Relaxed structures: TiMoSe4

Shear strain was applied to TiMoSe4 between [0001] and [11-20]. The strain is the decrease of the right angle between them, in hundredths of a radian. Only the atoms relaxed in the strained cells.

TiMoSe4 (P-6m2), relaxed in PBE+D3(BJ) (VASP):
{"group": "P-6m2", "cell": {"a": 3.356, "c": 12.486}, "sites": [["Mo", "1c", "1/3", "2/3", 0], ["Se", "2h", "1/3", "2/3", 0.3688], ["Se", "2i", "2/3", "1/3", 0.1319], ["Ti", "1f", "2/3", "1/3", 0.5]]}

TiMoSe4 (P-6m2), +0.75% shear strain between [0001] and [11-20], relaxed in PBE+D3(BJ) (VASP):
{"group": "C2", "cell": {"a": 3.356, "b": 5.812, "c": 12.486, "beta": 90.43}, "sites": [["Mo", "2a", 0, 0.3332, 0], ["Se", "4c", 0.0025, 0.3335, 0.6312], ["Se", "4c", 0.0035, 0.6666, 0.1319], ["Ti", "2b", 0, 0.6668, 0.5]]}

TiMoSe4 (P-6m2), +1.5% shear strain between [0001] and [11-20], relaxed in PBE+D3(BJ) (VASP):
{"group": "C2", "cell": {"a": 3.356, "b": 5.812, "c": 12.486, "beta": 90.86}, "sites": [["Mo", "2a", 0, 0.3329, 0], ["Se", "4c", 0.0051, 0.3338, 0.6312], ["Se", "4c", 0.0071, 0.6662, 0.1319], ["Ti", "2b", 0, 0.6671, 0.5]]}

TiMoSe4 (P-6m2), +2.25% shear strain between [0001] and [11-20], relaxed in PBE+D3(BJ) (VASP):
{"group": "C2", "cell": {"a": 3.356, "b": 5.812, "c": 12.486, "beta": 91.29}, "sites": [["Mo", "2a", 0, 0.3322, 0], ["Se", "4c", 0.0081, 0.3345, 0.6312], ["Se", "4c", 0.0105, 0.6655, 0.1319], ["Ti", "2b", 0, 0.6678, 0.5]]}
